Triclinic Cs2Ag2ZrS3Se from first principles

The starting structure is a calculated one from the Open Quantum Materials Database.

Method
Structure relaxed by PBEsol in our DFT code. Also run on that structure: the hybrid HSE06 (VASP). Relaxed separately: the machine-learned potential MACE-MPA-0 and r2SCAN (our DFT code).

Computing times, on virtual CPUs of a shared AMD EPYC server
Method | k-points | One run
PBEsol (our DFT code) | 4×4×4 | 79 s on 1 CPU
r2SCAN (our DFT code) | 4×4×4 | 67 s on 1 CPU
DD-r2SCANH (VASP) | 2×3×2 | not given
HSE06 (VASP) | 2×3×2 | not given
MACE-MPA-0 | n/a | under 1 s on 1 CPU
One run is the wall time to compute the 9-atom cell from scratch, at fixed geometry with those k-points, plus any analysis of its bands, orbitals and charges, which differs between methods. One run of DD-r2SCANH (VASP) leaves out the run for its permittivity.

The formation energy's elemental references include the S8 molecule.

Structure
The crystal is triclinic (P1). Its primitive cell in extended XYZ format, in Å:
9
Lattice="6.077 0.0089 -0.0094 0.0621 6.0863 0.0026 -0.0025 3.0459 6.9502" pbc="T T T"
S 2.993 2.908 4.908
S 0.272 6.226 4.923
S 0.221 2.917 2.114
Se 3.118 6.122 2.035
Zr 1.666 7.604 3.511
Ag 4.656 1.568 3.518
Ag 1.581 4.547 3.532
Cs 6.07 3.074 6.924
Cs 3.284 6.073 6.936

Properties
Property | PBEsol | HSE06 | MACE-MPA-0 | r2SCAN
Band gap (eV) | 2.06 | 2.98 | n/a | 2.48
Formation energy (eV/atom) | −1.067 | n/a | −1.038 | −1.238
Volume per atom (Å³) | 28.56 | n/a | 31.53 | 30.26
Mean static permittivity | 9.3 | n/a | n/a | 8.5
Bulk modulus (GPa) | 26 | n/a | 22 | 24
Long-wavelength refractive index | 2.26 | n/a | n/a | 2.11
Shear modulus (GPa) | 15 | n/a | 12 | 14
Debye temperature from elasticity (K) | 191 | n/a | 175 | 183
Highest TO phonon at Γ (cm⁻¹) | 368 | n/a | 343 | 367

In PBEsol the gap is indirect; the valence edge is mainly S p and Ag d.

Stability
At 0 K, PBEsol finds no imaginary vibration at the zone centre.